Relaxed structures: LuGaSn

In LuGaSn, every Sn atom was replaced by Ge, Sb or Pb. Each began in the structure of LuGaSn, and the atoms and the lattice relaxed within its symmetry.

LuGaGe (Imma), held on the lattice of LuGaSn, relaxed in PBE (GPAW):
{"group": "Imma", "cell": {"a": 5.267, "b": 6.693, "c": 7.933}, "sites": [["Ga", "4c", 0.25, 0.25, 0.25], ["Ge", "4b", 0, 0, 0.5], ["Lu", "4e", 0, 0.25, 0.8979]]}
